Relaxed structures: Cu2ZnGeTe4

In Cu2ZnGeTe4, every Te atom was replaced by S or Se. Each began in the structure of Cu2ZnGeTe4, and the atoms and the lattice relaxed within its symmetry.

Cu2ZnGeTe4 (I-42m), relaxed in PBEsol+D3(BJ)+U (VASP):
{"group": "I-42m", "cell": {"a": 5.894, "c": 11.74}, "sites": [["Cu", "4d", 0, 0.5, 0.25], ["Ge", "2b", 0, 0, 0.5], ["Te", "8i", 0.2495, 0.2495, 0.1325], ["Zn", "2a", 0, 0, 0]]}

Cu2ZnGeTe4 (I-42m), relaxed in PBE+D3 (SIESTA):
{"group": "I-42m", "cell": {"a": 6.045, "c": 12.001}, "sites": [["Cu", "4d", 0, 0.5, 0.25], ["Ge", "2b", 0, 0, 0.5], ["Te", "8i", 0.2488, 0.2488, 0.1332], ["Zn", "2a", 0, 0, 0]]}

Cu2ZnGeS4 (I-42m), relaxed in PBEsol+D3(BJ)+U (VASP):
{"group": "I-42m", "cell": {"a": 5.157, "c": 10.465}, "sites": [["Cu", "4d", 0, 0.5, 0.25], ["Ge", "2b", 0, 0, 0.5], ["S", "8i", 0.2459, 0.2459, 0.6266], ["Zn", "2a", 0, 0, 0]]}

Cu2ZnGeSe4 (I-42m), relaxed in PBEsol+D3(BJ)+U (VASP):
{"group": "I-42m", "cell": {"a": 5.455, "c": 11.009}, "sites": [["Cu", "4d", 0, 0.5, 0.25], ["Ge", "2b", 0, 0, 0.5], ["Se", "8i", 0.2478, 0.2478, 0.6289], ["Zn", "2a", 0, 0, 0]]}

Cu2ZnGeSe4 (I-42m), relaxed in PBE+D3 (SIESTA):
{"group": "I-42m", "cell": {"a": 5.607, "c": 11.261}, "sites": [["Cu", "4d", 0, 0.5, 0.25], ["Ge", "2b", 0, 0, 0.5], ["Se", "8i", 0.249, 0.249, 0.6305], ["Zn", "2a", 0, 0, 0]]}
